Relaxed structures: HfGe2

In HfGe2, every Ge atom was replaced by Ga, Sn or Pb. Each began in the structure of HfGe2, and the atoms and the lattice relaxed within its symmetry.

HfGe2 (Cmcm), relaxed in LDA (VASP):
{"group": "Cmcm", "cell": {"a": 3.753, "b": 14.665, "c": 3.733}, "sites": [["Ge", "4c", 0, 0.2501, 0.25], ["Ge", "4c", 0, 0.4386, 0.75], ["Hf", "4c", 0, 0.1047, 0.75]]}

HfGe2 (Cmcm), relaxed in HSEsol+SOC (our DFT code):
{"group": "Cmcm", "cell": {"a": 3.76, "b": 14.819, "c": 3.726}, "sites": [["Ge", "4c", 0, 0.25, 0.25], ["Ge", "4c", 0, 0.4403, 0.75], ["Hf", "4c", 0, 0.1057, 0.75]]}

HfGa2 (Cmcm), relaxed in TM (VASP):
{"group": "Cmcm", "cell": {"a": 3.966, "b": 13.914, "c": 3.78}, "sites": [["Ga", "4c", 0, 0.253, 0.75], ["Ga", "4c", 0, 0.4336, 0.25], ["Hf", "4c", 0, 0.0906, 0.25]]}

HfGa2 (Cmcm), relaxed in HSEsol+SOC (our DFT code):
{"group": "Cmcm", "cell": {"a": 3.979, "b": 13.941, "c": 3.77}, "sites": [["Ga", "4c", 0, 0.2532, 0.25], ["Ga", "4c", 0, 0.434, 0.75], ["Hf", "4c", 0, 0.09, 0.75]]}

HfSn2 (Cmcm), relaxed in LDA (VASP):
{"group": "Cmcm", "cell": {"a": 4.078, "b": 15.318, "c": 4.168}, "sites": [["Hf", "4c", 0, 0.1018, 0.25], ["Sn", "4c", 0, 0.2497, 0.75], ["Sn", "4c", 0, 0.4325, 0.25]]}

HfSn2 (Cmcm), relaxed in TM (VASP):
{"group": "Cmcm", "cell": {"a": 4.11, "b": 15.204, "c": 4.201}, "sites": [["Hf", "4c", 0, 0.1, 0.25], ["Sn", "4c", 0, 0.2493, 0.75], ["Sn", "4c", 0, 0.4322, 0.25]]}

HfSn2 (Cmcm), relaxed in HSE06 (our DFT code):
{"group": "Cmcm", "cell": {"a": 4.136, "b": 15.631, "c": 4.2}, "sites": [["Hf", "4c", 0, 0.1031, 0.25], ["Sn", "4c", 0, 0.2497, 0.75], ["Sn", "4c", 0, 0.4331, 0.25]]}

HfSn2 (Cmcm), relaxed in HSEsol+SOC (our DFT code):
{"group": "Cmcm", "cell": {"a": 4.09, "b": 15.467, "c": 4.165}, "sites": [["Hf", "4c", 0, 0.1029, 0.25], ["Sn", "4c", 0, 0.2497, 0.75], ["Sn", "4c", 0, 0.4333, 0.25]]}

HfPb2 (Cmcm), relaxed in LDA (VASP):
{"group": "Cmcm", "cell": {"a": 4.238, "b": 15.46, "c": 4.376}, "sites": [["Hf", "4c", 0, 0.0941, 0.25], ["Pb", "4c", 0, 0.2503, 0.75], ["Pb", "4c", 0, 0.4279, 0.25]]}

HfPb2 (Cmcm), relaxed in TM (VASP):
{"group": "Cmcm", "cell": {"a": 4.298, "b": 15.391, "c": 4.419}, "sites": [["Hf", "4c", 0, 0.0911, 0.25], ["Pb", "4c", 0, 0.2504, 0.75], ["Pb", "4c", 0, 0.4271, 0.25]]}

HfPb2 (Cmcm), relaxed in r2SCAN+SOC (our DFT code):
{"group": "Cmcm", "cell": {"a": 4.285, "b": 15.868, "c": 4.389}, "sites": [["Hf", "4c", 0, 0.0964, 0.25], ["Pb", "4c", 0, 0.2498, 0.75], ["Pb", "4c", 0, 0.4287, 0.25]]}

HfPb2 (Cmcm), relaxed in HSE06 (our DFT code):
{"group": "Cmcm", "cell": {"a": 4.294, "b": 15.872, "c": 4.391}, "sites": [["Hf", "4c", 0, 0.097, 0.25], ["Pb", "4c", 0, 0.2501, 0.75], ["Pb", "4c", 0, 0.4288, 0.25]]}

HfPb2 (Cmcm), relaxed in HSEsol+SOC (our DFT code):
{"group": "Cmcm", "cell": {"a": 4.212, "b": 15.756, "c": 4.339}, "sites": [["Hf", "4c", 0, 0.0985, 0.25], ["Pb", "4c", 0, 0.2497, 0.75], ["Pb", "4c", 0, 0.4294, 0.25]]}
